Computed properties of Zr12Al5TlN6 (P-62m)

Zr12Al5TlN6 was built from Zr2InN (P63/mmc) by replacing 83.3% of the In by Al in an ordered pattern, then replacing In by Tl.

How was it computed?
Structure relaxed by r2SCAN in the program VASP. Relaxed separately: the machine-learned potential PET-OMat-S.

Computing times, on virtual CPUs of a shared AMD EPYC server
Method | k-points | One run
r2SCAN (VASP) | 7×7×2 | 2.9 min on 16 CPUs
PET-OMat-S | n/a | under 1 s on 1 CPU
One run is the wall time to compute the 24-atom cell from scratch, at fixed geometry with those k-points, plus any analysis of its bands, orbitals and charges, which differs between methods.

The density of states is a broadened average over interpolated bands, and can be 20% or more from the value at the Fermi level itself.

What does the calculation predict?
Formation energy (eV/atom): r2SCAN gives −1.210, PET-OMat-S gives −1.106
Volume per atom (Å³): r2SCAN gives 16.61, PET-OMat-S gives 16.81
Bulk modulus (GPa): PET-OMat-S gives 128
Density of states within 0.4 eV of E_F (states/eV per atom): r2SCAN gives 0.37

It has no band gap in r2SCAN, and the states at the Fermi level are mainly Zr d.

What is known of its stability?
At 0 K, PET-OMat-S finds no imaginary vibration at the zone centre.

Where are the atoms?
Hexagonal, P-62m (No. 189), with a = 5.634 Å, c = 14.501 Å
N 6i (0, 0.6667, 0.2480)
Zr 6i (0, 0.3368, 0.3355), 4h (1/3, 2/3, 0.1591), 2e (0, 0, 0.1605)
Al 3f (0, 0.3303, 0), 2d (1/3, 2/3, 1/2)
Tl 1b (0, 0, 1/2)